Relaxed structures: TiTaO4

Hydrostatic pressure was applied to TiTaO4. The atoms and the lattice relaxed at each pressure.

TiTaO4 (P-4m2), at 4 GPa, spin-polarized, relaxed in PBEsol (VASP):
{"group": "P-4m2", "cell": {"a": 3.443, "c": 4.99}, "sites": [["O", "2g", 0, 0.5, 0.1905], ["O", "2g", 0, 0.5, 0.6976], ["Ta", "1a", 0, 0, 0], ["Ti", "1c", 0.5, 0.5, 0.5]]}

TiTaO4 (P-4m2), at 8 GPa, spin-polarized, relaxed in PBEsol (VASP):
{"group": "P-4m2", "cell": {"a": 3.428, "c": 4.943}, "sites": [["O", "2g", 0, 0.5, 0.1951], ["O", "2g", 0, 0.5, 0.7009], ["Ta", "1a", 0, 0, 0], ["Ti", "1c", 0.5, 0.5, 0.5]]}

TiTaO4 (P-4m2), at 12 GPa, spin-polarized, relaxed in PBEsol (VASP):
{"group": "P-4m2", "cell": {"a": 3.415, "c": 4.902}, "sites": [["O", "2g", 0, 0.5, 0.1992], ["O", "2g", 0, 0.5, 0.7039], ["Ta", "1a", 0, 0, 0], ["Ti", "1c", 0.5, 0.5, 0.5]]}

TiTaO4 (P-4m2), at 16 GPa, spin-polarized, relaxed in PBEsol (VASP):
{"group": "P-4m2", "cell": {"a": 3.401, "c": 4.866}, "sites": [["O", "2g", 0, 0.5, 0.2029], ["O", "2g", 0, 0.5, 0.7065], ["Ta", "1a", 0, 0, 0], ["Ti", "1c", 0.5, 0.5, 0.5]]}
